Relaxed structures: MgCu4Sn

In MgCu4Sn, one Cu atom in 16 was replaced by Zn or Pd. All runs used one cell of 24 atoms, in which the atoms and the lattice relaxed.

Zn substituting for Cu in MgCu4Sn (F-43m), 1 in 16, relaxed in PBEsol (VASP):
{"group": "R3m", "cell": {"a": 9.897, "c": 12.067}, "sites": [["Cu", "9b", 0.0002, 0.5001, 0.6245], ["Cu", "9b", 0.0836, 0.1673, 0.7916], ["Cu", "9b", 0.1668, 0.0834, 0.459], ["Cu", "18c", 0.0834, 0.4161, 0.7917], ["Mg", "3a", 0, 0, 0.2478], ["Mg", "9b", 0.1694, 0.3389, 0.5836], ["Sn", "3a", 0, 0, 0.0006], ["Sn", "9b", 0.0063, 0.5031, 0.0002], ["Zn", "3a", 0, 0, 0.6247]]}

Pd substituting for Cu in MgCu4Sn (F-43m), 1 in 16, relaxed in PBEsol (VASP):
{"group": "R3m", "cell": {"a": 9.833, "c": 12.293}, "sites": [["Cu", "9b", 0.0004, 0.5002, 0.6246], ["Cu", "9b", 0.084, 0.1679, 0.7982], ["Cu", "9b", 0.1666, 0.0833, 0.4515], ["Cu", "18c", 0.0838, 0.4166, 0.7923], ["Mg", "3a", 0, 0, 0.2478], ["Mg", "9b", 0.0043, 0.5022, 0.2494], ["Pd", "3a", 0, 0, 0.6247], ["Sn", "3a", 0, 0, 0.0013], ["Sn", "9b", 0.1671, 0.3343, 0.3339]]}
